Relaxed structures: SnGeSi14

In SnGeSi14, every Sn atom was replaced by C or Pb. Each began in the structure of SnGeSi14, and the atoms and the lattice relaxed within its symmetry.

CGeSi14 (P-42m), relaxed in PBEsol (GPAW):
{"group": "P-42m", "cell": {"a": 5.321, "c": 10.601}, "sites": [["C", "1c", 0, 0, 0.5], ["Ge", "1a", 0, 0, 0], ["Si", "1b", 0.5, 0.5, 0.5], ["Si", "1d", 0.5, 0.5, 0], ["Si", "4m", 0, 0.5, 0.2636], ["Si", "4n", 0.2179, 0.2179, 0.6067], ["Si", "4n", 0.2593, 0.2593, 0.1335]]}

PbGeSi14 (P-42m), relaxed in PBEsol (GPAW):
{"group": "P-42m", "cell": {"a": 5.533, "c": 11.072}, "sites": [["Ge", "1a", 0, 0, 0], ["Pb", "1c", 0, 0, 0.5], ["Si", "1b", 0.5, 0.5, 0.5], ["Si", "1d", 0.5, 0.5, 0], ["Si", "4m", 0, 0.5, 0.2448], ["Si", "4n", 0.2503, 0.2503, 0.1238], ["Si", "4n", 0.2678, 0.2678, 0.6355]]}
